Relaxed structures: Sn2Ge11Si3

One point defect at a time was put into Sn2Ge11Si3: Si vacancy (next to 1 Ge, 1 Si and 2 Sn); Ge vacancy (site 2 of 11); Si-on-Ge antisite (site 5 of 11). The perfect cell has 32 atoms. Its lattice was held, and the atoms relaxed.

A neutral Si vacancy (next to 1 Ge, 1 Si and 2 Sn) in Sn2Ge11Si3 (Pm), 32-atom cell, relaxed in r2SCAN (our DFT code):
31
Lattice="0 -8.1209 0 -7.0427 -4.0604 -0.0094 2.3299 -4.0604 -13.2678" pbc="T T T"
Ge -1.199 -10.151 -13.254
Ge -1.159 -6.091 -13.27
Ge -4.656 -12.232 -13.218
Ge -4.656 -8.07 -13.218
Ge -1.3 -6.091 -10.768
Ge -1.204 -10.151 -10.72
Sn -4.458 -12.516 -10.533
Sn -4.458 -7.786 -10.533
Ge -0.029 -12.194 -9.975
Ge -0.029 -8.109 -9.975
Si -3.471 -10.151 -9.892
Si -3.706 -6.091 -7.69
Si -3.562 -10.151 -7.536
Ge -0.076 -8.107 -7.506
Ge -0.076 -4.075 -7.506
Ge -2.47 -12.231 -6.865
Ge -2.47 -8.071 -6.865
Ge 1.089 -10.151 -6.656
Ge 1.153 -6.091 -6.652
Si -5.881 -10.151 -4.188
Sn -2.383 -8.106 -4.214
Si -5.894 -6.091 -4.186
Sn -2.383 -4.076 -4.214
Ge -4.829 -12.186 -3.333
Ge -4.829 -8.116 -3.333
Ge -1.048 -6.091 -3.271
Ge -1.057 -2.03 -3.258
Ge -4.687 -8.132 -0.85
Ge -4.687 -4.049 -0.85
Ge -1.158 -6.091 -0.801
Ge -1.102 -2.03 -0.733

A neutral Si vacancy (next to 1 Ge, 1 Si and 2 Sn) in Sn2Ge11Si3 (Pm), 32-atom cell, relaxed in PBEsol (our DFT code):
31
Lattice="0 -8.1152 0 -7.0362 -4.0576 -0.0044 2.3371 -4.0576 -13.2425" pbc="T T T"
Ge -4.646 -12.222 -13.157
Ge -1.192 -10.144 -13.211
Ge -4.646 -8.066 -13.157
Ge -1.164 -6.086 -13.216
Ge -1.178 -10.144 -10.68
Ge -1.391 -6.086 -10.707
Sn -4.393 -12.558 -10.469
Sn -4.393 -7.73 -10.469
Ge -0.002 -8.081 -9.98
Ge -0.002 -4.092 -9.98
Si -3.459 -10.144 -9.884
Si -3.711 -6.086 -7.759
Si -3.549 -10.144 -7.528
Ge -0.07 -8.105 -7.506
Ge -0.07 -4.068 -7.506
Ge -2.472 -12.237 -6.872
Ge -2.472 -8.051 -6.872
Ge 1.1 -10.144 -6.656
Ge 1.156 -6.086 -6.655
Si -5.866 -10.144 -4.19
Sn -2.376 -8.101 -4.221
Si -5.884 -6.086 -4.186
Sn -2.376 -4.072 -4.221
Ge -4.831 -12.178 -3.317
Ge -4.831 -8.11 -3.317
Ge -1.048 -6.086 -3.258
Ge -1.061 -2.029 -3.235
Ge -4.683 -8.126 -0.838
Ge -1.152 -6.086 -0.786
Ge -4.683 -4.047 -0.838
Ge -1.104 -2.029 -0.704

A neutral Si vacancy (next to 1 Ge, 1 Si and 2 Sn) in Sn2Ge11Si3 (Pm), 32-atom cell, relaxed in LDA (CP2K):
31
Lattice="0 -8.0044 0 -6.9379 -4.0022 -0.0038 2.3055 -4.0022 -13.0647" pbc="T T T"
Ge -4.578 -12.057 -12.993
Ge -1.17 -10.006 -13.036
Ge -4.578 -7.954 -12.993
Ge -1.142 -6.003 -13.043
Ge -1.341 -6.003 -10.573
Ge -1.16 -10.006 -10.543
Sn -4.356 -12.358 -10.348
Sn -4.356 -7.653 -10.348
Si -3.41 -10.006 -9.752
Ge -0.008 -7.979 -9.834
Ge -0.008 -4.028 -9.834
Si -3.654 -6.003 -7.649
Si -3.498 -10.006 -7.418
Ge -0.069 -7.994 -7.399
Ge -0.069 -4.013 -7.399
Ge -2.431 -12.068 -6.766
Ge -2.431 -7.943 -6.766
Ge 1.084 -10.006 -6.567
Ge 1.137 -6.003 -6.562
Sn -2.343 -7.988 -4.156
Sn -2.343 -4.018 -4.156
Si -5.787 -10.006 -4.127
Si -5.803 -6.003 -4.124
Ge -4.752 -12.012 -3.271
Ge -4.752 -7.999 -3.271
Ge -1.042 -6.003 -3.216
Ge -1.054 -2.001 -3.2
Ge -4.615 -8.015 -0.826
Ge -1.137 -6.003 -0.781
Ge -4.615 -3.992 -0.826
Ge -1.09 -2.001 -0.7

A neutral Si-on-Ge antisite (site 5 of 11) in Sn2Ge11Si3 (Pm), 32-atom cell, relaxed in r2SCAN (our DFT code):
32
Lattice="0 -8.1209 0 -7.0427 -4.0604 -0.0094 2.3299 -4.0604 -13.2678" pbc="T T T"
Ge -1.222 -10.151 -10.798
Ge -1.22 -6.091 -10.754
Sn -4.677 -12.181 -10.747
Sn -4.677 -8.121 -10.747
Ge -0.095 -12.176 -9.925
Si -3.439 -10.151 -9.856
Ge -0.095 -8.126 -9.925
Si -3.446 -6.091 -9.846
Si -3.525 -10.151 -7.503
Ge -0.015 -8.124 -7.46
Si -3.529 -6.091 -7.497
Ge -0.015 -4.058 -7.46
Ge -2.39 -12.181 -6.765
Ge -2.39 -8.121 -6.765
Ge -5.851 -10.151 -6.632
Ge -5.85 -6.091 -6.63
Sn -2.354 -8.123 -4.171
Si -5.865 -6.091 -4.161
Sn -2.354 -4.058 -4.171
Si -5.869 -10.151 -4.15
Ge -4.806 -12.185 -3.319
Ge -4.806 -8.117 -3.319
Ge -1.059 -6.091 -3.274
Ge -1.05 -2.03 -3.279
Ge -4.697 -8.095 -0.844
Ge -1.2 -6.091 -0.82
Ge -4.697 -4.086 -0.844
Ge -1.17 -2.03 -0.829
Ge 0.003 -8.12 -0.065
Ge 0.003 -4.061 -0.065
Ge -3.539 -10.151 -0.007
Si -3.54 -6.091 -0.011

A neutral Si-on-Ge antisite (site 5 of 11) in Sn2Ge11Si3 (Pm), 32-atom cell, relaxed in PBEsol (our DFT code):
32
Lattice="0 -8.1152 0 -7.0362 -4.0576 -0.0044 2.3371 -4.0576 -13.2425" pbc="T T T"
Ge -1.212 -10.144 -10.778
Sn -4.663 -12.172 -10.719
Sn -4.663 -8.116 -10.719
Ge -1.211 -6.086 -10.733
Ge -0.088 -12.168 -9.905
Ge -0.088 -8.12 -9.905
Si -3.425 -10.144 -9.831
Si -3.432 -6.086 -9.82
Si -3.519 -10.144 -7.483
Si -3.524 -6.086 -7.476
Ge -0.009 -8.118 -7.443
Ge -0.009 -4.055 -7.443
Ge -2.384 -12.173 -6.755
Ge -2.384 -8.115 -6.755
Ge -5.84 -10.144 -6.616
Ge -5.841 -6.086 -6.614
Sn -2.35 -8.117 -4.163
Si -5.853 -6.086 -4.153
Sn -2.35 -4.055 -4.163
Si -5.856 -10.144 -4.141
Ge -4.801 -12.177 -3.31
Ge -4.801 -8.111 -3.31
Ge -1.051 -6.086 -3.265
Ge -1.041 -2.029 -3.27
Ge -4.693 -8.089 -0.838
Ge -1.203 -6.086 -0.813
Ge -4.693 -4.084 -0.838
Ge -1.172 -2.029 -0.822
Ge 0.002 -8.115 -0.065
Ge 0.002 -4.058 -0.065
Ge -3.539 -10.144 -0.005
Si -3.54 -6.086 -0.01

A neutral Si-on-Ge antisite (site 5 of 11) in Sn2Ge11Si3 (Pm), 32-atom cell, relaxed in LDA (CP2K):
32
Lattice="0 -8.0044 0 -6.9379 -4.0022 -0.0038 2.3055 -4.0022 -13.0647" pbc="T T T"
Sn -4.603 -12.006 -10.581
Ge -1.19 -10.006 -10.629
Sn -4.603 -8.005 -10.581
Ge -1.189 -6.003 -10.591
Ge -0.082 -12.003 -9.771
Ge -0.082 -8.008 -9.771
Si -3.383 -10.006 -9.707
Si -3.389 -6.003 -9.7
Si -3.47 -10.006 -7.379
Si -3.474 -6.003 -7.376
Ge -0.009 -8.007 -7.345
Ge -0.009 -4 -7.345
Ge -2.345 -12.007 -6.653
Ge -2.345 -8.004 -6.653
Ge -5.763 -10.006 -6.528
Ge -5.763 -6.003 -6.526
Si -5.777 -10.006 -4.084
Sn -2.317 -8.004 -4.103
Si -5.777 -6.003 -4.094
Sn -2.317 -4.003 -4.103
Ge -4.727 -12.011 -3.263
Ge -4.727 -8 -3.263
Ge -1.046 -6.003 -3.222
Ge -1.042 -2.001 -3.229
Ge -4.627 -7.982 -0.826
Ge -1.179 -6.003 -0.805
Ge -4.627 -4.025 -0.826
Ge -1.153 -2.001 -0.815
Ge 0.004 -8.006 -0.064
Ge 0.004 -4.001 -0.064
Ge -3.484 -10.006 -0.005
Si -3.486 -6.003 -0.008
